Crystal record: HfV3N4 (R-3m)

This crystal was derived from HfTi3N4 (R-3m; itself made from TiN by substitution) by replacing Ti by V.

How was it computed?
PBEsol: plane-wave DFT (VASP), gave the structure
PET-MAD-S 1.6: machine-learned potential, relaxed for itself

Computing times, on virtual CPUs of a shared server
Method | k-points | One run
PBEsol (VASP) | 14×14×14 | 3.5 min on 4 CPUs
PET-MAD-S 1.6 | n/a | under 1 s on 1 CPU
One run is the wall time to compute the 8-atom cell from scratch, at fixed geometry with those k-points, plus any analysis of its bands, orbitals and charges, which differs between methods.

A machine-learned potential finds that this structure, once disturbed, distorts and gains at least 13 meV per atom. The density of states is a broadened average over interpolated bands, and can be 20% or more from the value at the Fermi level itself.

What does the calculation predict?
Formation energy (eV/atom): PBEsol gives −1.338, PET-MAD-S 1.6 gives −1.338
Volume per atom (Å³): PBEsol gives 9.19, PET-MAD-S 1.6 gives 9.42
Bulk modulus (GPa): PET-MAD-S 1.6 gives 256
Density of states at E_F (states/eV per atom): PBEsol gives 0.70

It has no band gap in PBEsol, and the states at the Fermi level are mainly V d. The tight-binding model GFN1-xTB disagrees on the bulk modulus, giving 187 GPa.

What is known of its stability?
At 0 K, PET-MAD-S 1.6 finds it unstable, with imaginary vibration at the zone centre (down to 247i cm⁻¹).

Where are the atoms?
Trigonal, R-3m (No. 166, hexagonal axes), with a = 2.985 Å, c = 28.591 Å
N 6c (0, 0, 0.3802), 6c (0, 0, 0.1273)
V 6c (0, 0, 0.2461), 3b (0, 0, 1/2)
Hf 3a (0, 0, 0)